Relaxed structures: Hf4CN

Films of Hf4CN with (110) faces were cut to different thicknesses. Each has the bulk's composition, and bare surfaces. Indices refer to the conventional cell of the ordered crystal (I41md). On the tetragonal axes of the simpler crystal in which C and N aren't told apart, (110) is of the type {100}. The in-plane lattice was held at the bulk's, and all atoms relaxed.

The (110) surface of Hf4CN (I41md), 5.3 Å film, relaxed in r2SCAN:
12
Lattice="6.2973 0.0039 0 -2.8477 5.6166 0 0 0 17.8486" pbc="T T F"
Hf 2.951 2.076 6.857
Hf -1.635 4.893 6.854
C -1.445 2.852 7.42
N 3.067 0.062 7.468
Hf 5.152 0.708 8.384
Hf 0.59 3.549 8.369
Hf 2.014 0.741 9.48
Hf 3.728 3.517 9.465
C -0.022 0.044 10.428
N 1.643 2.871 10.381
Hf -0.212 2.085 10.994
Hf 1.527 4.884 10.991

The (110) surface of Hf4CN (I41md), 5.3 Å film, relaxed in PBEsol:
12
Lattice="6.2583 -0.0001 0 -2.8336 5.58 0 0 0 17.8486" pbc="T T F"
Hf 2.921 2.061 6.875
Hf -1.641 4.873 6.879
N 3.063 0.05 7.5
C -1.433 2.831 7.452
Hf 5.117 0.696 8.375
Hf 0.589 3.528 8.35
Hf 2.006 0.738 9.499
Hf 3.7 3.486 9.474
N 1.646 2.84 10.349
C -0.016 0.041 10.397
Hf -0.224 2.083 10.969
Hf 1.504 4.851 10.974

The (110) surface of Hf4CN (I41md), 8.0 Å film, relaxed in r2SCAN:
18
Lattice="6.2973 0.0039 0 -2.8477 5.6166 0 0 0 20.5156" pbc="T T F"
Hf 3.017 2.034 6.783
Hf -1.562 4.859 6.769
C -1.383 2.826 7.341
N 3.118 0.02 7.38
Hf 5.127 0.718 8.422
Hf 0.58 3.554 8.417
Hf 1.992 0.749 9.378
Hf 3.703 3.533 9.368
C 0.013 0.022 10.258
N 1.729 2.817 10.258
Hf -0.234 2.115 11.138
Hf 1.474 4.901 11.148
Hf 2.906 2.127 12.099
Hf -1.681 4.896 12.094
N -1.394 2.789 13.136
C 3.146 0.046 13.175
Hf 5.04 0.807 13.747
Hf 0.448 3.611 13.732

The (110) surface of Hf4CN (I41md), 8.0 Å film, relaxed in PBEsol:
18
Lattice="6.2583 -0.0001 0 -2.8336 5.58 0 0 0 20.5156" pbc="T T F"
Hf 2.978 2.027 6.817
Hf -1.575 4.84 6.808
N 3.105 0.015 7.429
C -1.379 2.808 7.39
Hf 5.099 0.702 8.413
Hf 0.583 3.53 8.411
Hf 1.984 0.741 9.398
Hf 3.682 3.503 9.385
C 0.013 0.021 10.258
N 1.717 2.797 10.258
Hf -0.238 2.105 11.118
Hf 1.456 4.869 11.13
Hf 2.883 2.119 12.105
Hf -1.683 4.864 12.103
C 3.128 0.042 13.125
N -1.393 2.775 13.087
Hf 5.028 0.787 13.708
Hf 0.459 3.573 13.699

The (110) surface of Hf4CN (I41md), 10.7 Å film, relaxed in r2SCAN:
24
Lattice="6.2973 0.0039 0 -2.8477 5.6166 0 0 0 23.1826" pbc="T T F"
Hf 3.005 2.04 6.738
Hf -1.591 4.873 6.737
C -1.409 2.844 7.327
N 3.094 0.029 7.358
Hf 5.075 0.749 8.445
Hf 0.544 3.581 8.402
Hf 1.937 0.787 9.3
Hf 3.655 3.565 9.302
N 1.712 2.814 10.212
C 0.005 0.042 10.252
Hf 1.516 4.851 11.149
Hf -0.186 2.109 11.158
Hf 2.962 2.111 12.024
Hf -1.632 4.849 12.034
C 3.154 0.044 12.93
N 4.86 2.816 12.97
Hf 5.086 0.789 13.882
Hf 0.507 3.563 13.881
Hf 1.927 0.747 14.737
Hf 3.693 3.583 14.781
N 6.243 0.031 15.824
C 1.74 2.846 15.856
Hf -0.143 2.038 16.444
Hf 1.558 4.875 16.446

The (110) surface of Hf4CN (I41md), 10.7 Å film, relaxed in PBEsol:
24
Lattice="6.2583 -0.0001 0 -2.8336 5.58 0 0 0 23.1826" pbc="T T F"
Hf 2.964 2.034 6.787
Hf -1.605 4.856 6.792
N 3.084 0.023 7.413
C -1.402 2.824 7.383
Hf 5.047 0.733 8.44
Hf 0.547 3.556 8.41
Hf 1.942 0.77 9.339
Hf 3.646 3.527 9.334
N 1.703 2.795 10.223
C 0.005 0.038 10.254
Hf 1.498 4.825 11.142
Hf -0.197 2.098 11.15
Hf 2.932 2.098 12.032
Hf -1.631 4.825 12.041
C 3.134 0.038 12.929
N 4.832 2.795 12.96
Hf 5.071 0.77 13.844
Hf 0.517 3.527 13.849
Hf 1.918 0.733 14.743
Hf 3.676 3.556 14.773
N 6.213 0.023 15.77
C 1.728 2.824 15.8
Hf -0.165 2.034 16.396
Hf 1.525 4.856 16.39
